Relaxed structures: MgCd2Zn3O6

In MgCd2Zn3O6, every O atom was replaced by S or Se. Each began in the structure of MgCd2Zn3O6, and the atoms and the lattice relaxed within its symmetry.

MgCd2Zn3O6 (P3m1), relaxed in r2SCAN (our DFT code):
{"group": "P3m1", "cell": {"a": 3.334, "c": 16.445}, "sites": [["Cd", "1b", "1/3", "2/3", 0.3431], ["Cd", "1b", "1/3", "2/3", 0.9975], ["Mg", "1b", "1/3", "2/3", 0.6658], ["O", "1b", "1/3", "2/3", 0.1319], ["O", "1b", "1/3", "2/3", 0.4775], ["O", "1b", "1/3", "2/3", 0.7852], ["O", "1c", "2/3", "1/3", 0.2856], ["O", "1c", "2/3", "1/3", 0.632], ["O", "1c", "2/3", "1/3", 0.94], ["Zn", "1c", "2/3", "1/3", 0.1672], ["Zn", "1c", "2/3", "1/3", 0.513], ["Zn", "1c", "2/3", "1/3", 0.8218]]}

MgCd2Zn3O6 (P3m1), relaxed in PBEsol (our DFT code):
{"group": "P3m1", "cell": {"a": 3.329, "c": 16.415}, "sites": [["Cd", "1b", "1/3", "2/3", 0.343], ["Cd", "1b", "1/3", "2/3", 0.9979], ["Mg", "1b", "1/3", "2/3", 0.6656], ["O", "1b", "1/3", "2/3", 0.132], ["O", "1b", "1/3", "2/3", 0.4771], ["O", "1b", "1/3", "2/3", 0.7856], ["O", "1c", "2/3", "1/3", 0.2856], ["O", "1c", "2/3", "1/3", 0.6316], ["O", "1c", "2/3", "1/3", 0.9405], ["Zn", "1c", "2/3", "1/3", 0.1671], ["Zn", "1c", "2/3", "1/3", 0.5125], ["Zn", "1c", "2/3", "1/3", 0.8222]]}

MgCd2Zn3O6 (P3m1), relaxed in PBEsol+D3(BJ) (GPAW):
{"group": "P3m1", "cell": {"a": 3.304, "c": 16.344}, "sites": [["Cd", "1b", "1/3", "2/3", 0.3435], ["Cd", "1b", "1/3", "2/3", 0.9984], ["Mg", "1b", "1/3", "2/3", 0.6656], ["O", "1b", "1/3", "2/3", 0.1318], ["O", "1b", "1/3", "2/3", 0.477], ["O", "1b", "1/3", "2/3", 0.7855], ["O", "1c", "2/3", "1/3", 0.2854], ["O", "1c", "2/3", "1/3", 0.6316], ["O", "1c", "2/3", "1/3", 0.9403], ["Zn", "1c", "2/3", "1/3", 0.167], ["Zn", "1c", "2/3", "1/3", 0.5125], ["Zn", "1c", "2/3", "1/3", 0.8221]]}

MgCd2Zn3S6 (P3m1), relaxed in PBEsol (our DFT code):
{"group": "P3m1", "cell": {"a": 3.92, "c": 19.414}, "sites": [["Cd", "1b", "1/3", "2/3", 0.0014], ["Cd", "1b", "1/3", "2/3", 0.3382], ["Mg", "1b", "1/3", "2/3", 0.6673], ["S", "1b", "1/3", "2/3", 0.1308], ["S", "1b", "1/3", "2/3", 0.4676], ["S", "1b", "1/3", "2/3", 0.7936], ["S", "1c", "2/3", "1/3", 0.2864], ["S", "1c", "2/3", "1/3", 0.6238], ["S", "1c", "2/3", "1/3", 0.9496], ["Zn", "1c", "2/3", "1/3", 0.1671], ["Zn", "1c", "2/3", "1/3", 0.5044], ["Zn", "1c", "2/3", "1/3", 0.8304]]}

MgCd2Zn3Se6 (P3m1), relaxed in PBEsol (our DFT code):
{"group": "P3m1", "cell": {"a": 4.111, "c": 20.376}, "sites": [["Cd", "1b", "1/3", "2/3", 0.0017], ["Cd", "1b", "1/3", "2/3", 0.3377], ["Mg", "1b", "1/3", "2/3", 0.6675], ["Se", "1b", "1/3", "2/3", 0.1305], ["Se", "1b", "1/3", "2/3", 0.4665], ["Se", "1b", "1/3", "2/3", 0.7941], ["Se", "1c", "2/3", "1/3", 0.2868], ["Se", "1c", "2/3", "1/3", 0.6233], ["Se", "1c", "2/3", "1/3", 0.9508], ["Zn", "1c", "2/3", "1/3", 0.167], ["Zn", "1c", "2/3", "1/3", 0.5035], ["Zn", "1c", "2/3", "1/3", 0.8312]]}

MgCd2Zn3Se6 (P3m1), relaxed in PBEsol+D3(BJ) (GPAW):
{"group": "P3m1", "cell": {"a": 4.063, "c": 20.187}, "sites": [["Cd", "1b", "1/3", "2/3", 0.0022], ["Cd", "1b", "1/3", "2/3", 0.3381], ["Mg", "1b", "1/3", "2/3", 0.6678], ["Se", "1b", "1/3", "2/3", 0.1305], ["Se", "1b", "1/3", "2/3", 0.4665], ["Se", "1b", "1/3", "2/3", 0.7941], ["Se", "1c", "2/3", "1/3", 0.2865], ["Se", "1c", "2/3", "1/3", 0.6232], ["Se", "1c", "2/3", "1/3", 0.9506], ["Zn", "1c", "2/3", "1/3", 0.1668], ["Zn", "1c", "2/3", "1/3", 0.5033], ["Zn", "1c", "2/3", "1/3", 0.831]]}
